Sb2NAs (P-4m2)

Sb2NAs was modelled from In2PAs (P-4m2) by replacing P by N, then replacing In by Sb.

Method
We optimised the atoms and lattice with plane-wave PBE in VASP, keeping the symmetry. For comparison we relaxed it with SCAN (VASP).

Computing times, on virtual CPUs of a shared server
Method | k-points | Work | Runs | Total CPU time
PBE (VASP) | 9×9×7 or 10×10×7 | 5 cells of 4 atoms, relaxed, some with phonons and elastic constants | 118 | 4.3 h
SCAN (VASP) | 9×9×7 or 10×10×7 | 5 cells of 4 atoms, relaxed | 20 | 54 min
HSEsol (VASP) | 5×5×4 | 2 cells of 4 atoms, fixed geometry | 2 | 50 min
This crystal was computed as one of a series. A total includes any relaxation, mostly from another method's geometry, and further runs for band edges, spin states, other properties or references, whose cells and meshes can differ.

A machine-learned potential finds that this structure, once disturbed, distorts and gains at least 157 meV per atom. The Fermi velocity is from interpolated bands, which at times puts it 10 to 20% too low. The density of states is a broadened average over interpolated bands, and can be 20% or more from the value at the Fermi level itself.

Structure
The crystal is tetragonal, P-4m2 (No. 115), with a = 4.217 Å, c = 5.615 Å. Its sites are N 1d (0, 0, 1/2); As 1b (1/2, 1/2, 0); Sb 2g (0, 1/2, 0.339).

Properties
Property | PBE | SCAN
Formation energy (eV/atom) | 0.554 | n/a
Volume per atom (Å³) | 24.97 | 24.34
Density of states at E_F (states/eV per atom) | 0.26 | 0.26
Highest phonon at Γ (cm⁻¹) | 300 | n/a
Mean Fermi velocity (10⁵ m/s) | 4.5 | 4.7

It has no band gap in PBE, and the states at the Fermi level are mainly N p, As p and Sb p. Local-orbital LDA in the program SIESTA has no result, as it relaxes the crystal to another structure. Local-orbital LDA in the program CP2K has no result, as it relaxes the crystal to another structure.

Stability
At 0 K, PBE finds it unstable, with imaginary vibration at the zone centre (down to 101i cm⁻¹). In PBE it is unstable against its elements.